CdMgAsO4F (C2/c)

This crystal was modelled from CaMgAsO4F (C2/c) by replacing Ca by Cd.

We optimised the atoms and lattice with plane-wave r2SCAN in our DFT code, keeping the symmetry. We then ran the hybrid HSE06 (our DFT code) on the result. For comparison we relaxed it with PBEsol (our DFT code) and the machine-learned potential SevenNet-l3i5.

Computing times, on virtual CPUs of a shared Intel Xeon server
Method | k-points | One run
r2SCAN (our DFT code) | 5×5×4 | 4.4 min on 1 CPU
PBEsol (our DFT code) | 5×5×4 | 1.9 min on 1 CPU
r2SCAN+D3(BJ)-ATM (our DFT code) | 5×5×4 | 2.4 min on 1 CPU
MGGAC (VASP) | 5×5×4 | not given
B1WC (VASP) | 3×3×2 | not given
HSE06 (our DFT code) | 3×3×2 | 2.9 min on 1 CPU
SevenNet-l3i5 | n/a | 3.5 s on 1 CPU
One run is the wall time to compute the 16-atom cell from scratch, at fixed geometry with those k-points, plus any analysis of its bands, orbitals and charges, which differs between methods.

Monoclinic, C2/c (No. 15), with a = 6.607 Å, b = 8.859 Å, c = 7.118 Å, β = 113.6°
O 8f (0.120, 0.213, 0.126), 8f (0.322, 0.060, 0.576)
F 4e (0, 0.083, 3/4)
Mg 4a (0, 0, 0)
Cd 4e (0, 0.665, 1/4)
As 4e (0, 0.321, 1/4)

Mg has 2 F at 1.93 and 4 O at 2.05 to 2.11 Å; Cd has 1 F at 2.23 and 6 O at 2.34 to 2.70 Å; As has 4 O at 1.69 to 1.70 Å.

Property | r2SCAN | HSE06 | PBEsol | SevenNet-l3i5
Band gap (eV) | 3.32 | 4.44 | 2.56 | n/a
Formation energy (eV/atom) | −2.127 | n/a | −1.937 | −1.898
Volume per atom (Å³) | 11.93 | n/a | 11.96 | 12.64
Harmonic-mean electron mass (m_e) | 0.359 | n/a | 0.331 | n/a
Mean electronic permittivity | 3.17 | n/a | 3.48 | n/a
Highest TO phonon at Γ (cm⁻¹) | 862 | n/a | 833 | 816

In r2SCAN the gap is direct; the valence edge is mainly O p; the conduction edge is mainly Cd s and O s.

At 0 K, r2SCAN finds no imaginary vibration at the zone centre, though PBEsol finds a vibration that is very soft or unstable.